Relaxed structures: PtNi3

Biaxial strain was applied to PtNi3 in the (111) plane. Positive strain is tensile. The atoms and the rest of the lattice relaxed, so that the only stress is the imposed one.

PtNi3 (Pm-3m), spin-polarized, relaxed in PBEsol (VASP):
{"group": "Pm-3m", "cell": {"a": 3.599}, "sites": [["Ni", "3c", 0, 0.5, 0.5], ["Pt", "1a", 0, 0, 0]]}

PtNi3 (Pm-3m), spin-polarized, relaxed in TM (VASP):
{"group": "Pm-3m", "cell": {"a": 3.605}, "sites": [["Ni", "3c", 0, 0.5, 0.5], ["Pt", "1a", 0, 0, 0]]}

PtNi3 (Pm-3m), -1% biaxial strain in the (111) plane, spin-polarized, relaxed in PBEsol (VASP):
{"group": "R-3m", "cell": {"a": 5.039, "c": 6.276}, "sites": [["Ni", "9e", 0, 0.5, 0], ["Pt", "3a", 0, 0, 0]]}

PtNi3 (Pm-3m), -1% biaxial strain in the (111) plane, spin-polarized, relaxed in TM (VASP):
{"group": "R-3m", "cell": {"a": 5.047, "c": 6.286}, "sites": [["Ni", "9e", 0, 0.5, 0], ["Pt", "3a", 0, 0, 0]]}

PtNi3 (Pm-3m), -1% biaxial strain in the (111) plane, spin-polarized, relaxed in LDA (SIESTA):
{"group": "R-3m", "cell": {"a": 4.989, "c": 6.216}, "sites": [["Ni", "9e", 0, 0.5, 0], ["Pt", "3a", 0, 0, 0]]}

PtNi3 (Pm-3m), +1% biaxial strain in the (111) plane, spin-polarized, relaxed in PBEsol (VASP):
{"group": "R-3m", "cell": {"a": 5.141, "c": 6.193}, "sites": [["Ni", "9e", 0, 0.5, 0], ["Pt", "3a", 0, 0, 0]]}

PtNi3 (Pm-3m), +1% biaxial strain in the (111) plane, spin-polarized, relaxed in TM (VASP):
{"group": "R-3m", "cell": {"a": 5.149, "c": 6.201}, "sites": [["Ni", "9e", 0, 0.5, 0], ["Pt", "3a", 0, 0, 0]]}

PtNi3 (Pm-3m), +1% biaxial strain in the (111) plane, spin-polarized, relaxed in LDA (SIESTA):
{"group": "R-3m", "cell": {"a": 5.09, "c": 6.133}, "sites": [["Ni", "9e", 0, 0.5, 0], ["Pt", "3a", 0, 0, 0]]}

PtNi3 (Pm-3m), +2% biaxial strain in the (111) plane, spin-polarized, relaxed in PBEsol (VASP):
{"group": "R-3m", "cell": {"a": 5.192, "c": 6.152}, "sites": [["Ni", "9e", 0, 0.5, 0], ["Pt", "3a", 0, 0, 0]]}

PtNi3 (Pm-3m), +2% biaxial strain in the (111) plane, spin-polarized, relaxed in TM (VASP):
{"group": "R-3m", "cell": {"a": 5.2, "c": 6.16}, "sites": [["Ni", "9e", 0, 0.5, 0], ["Pt", "3a", 0, 0, 0]]}

PtNi3 (Pm-3m), +2% biaxial strain in the (111) plane, spin-polarized, relaxed in LDA (SIESTA):
{"group": "R-3m", "cell": {"a": 5.14, "c": 6.091}, "sites": [["Ni", "9e", 0, 0.5, 0], ["Pt", "3a", 0, 0, 0]]}

PtNi3 (Pm-3m), +2% biaxial strain in the (111) plane, other dimensions held, spin-polarized, relaxed in PBEsol (VASP):
{"group": "R-3m", "cell": {"a": 5.192, "c": 6.234}, "sites": [["Ni", "9e", 0, 0.5, 0], ["Pt", "3a", 0, 0, 0]]}

PtNi3 (Pm-3m), +2% biaxial strain in the (111) plane, other dimensions held, spin-polarized, relaxed in TM (VASP):
{"group": "R-3m", "cell": {"a": 5.2, "c": 6.244}, "sites": [["Ni", "9e", 0, 0.5, 0], ["Pt", "3a", 0, 0, 0]]}

PtNi3 (Pm-3m), +2% biaxial strain in the (111) plane, other dimensions held, spin-polarized, relaxed in LDA (SIESTA):
{"group": "R-3m", "cell": {"a": 5.14, "c": 6.172}, "sites": [["Ni", "9e", 0, 0.5, 0], ["Pt", "3a", 0, 0, 0]]}
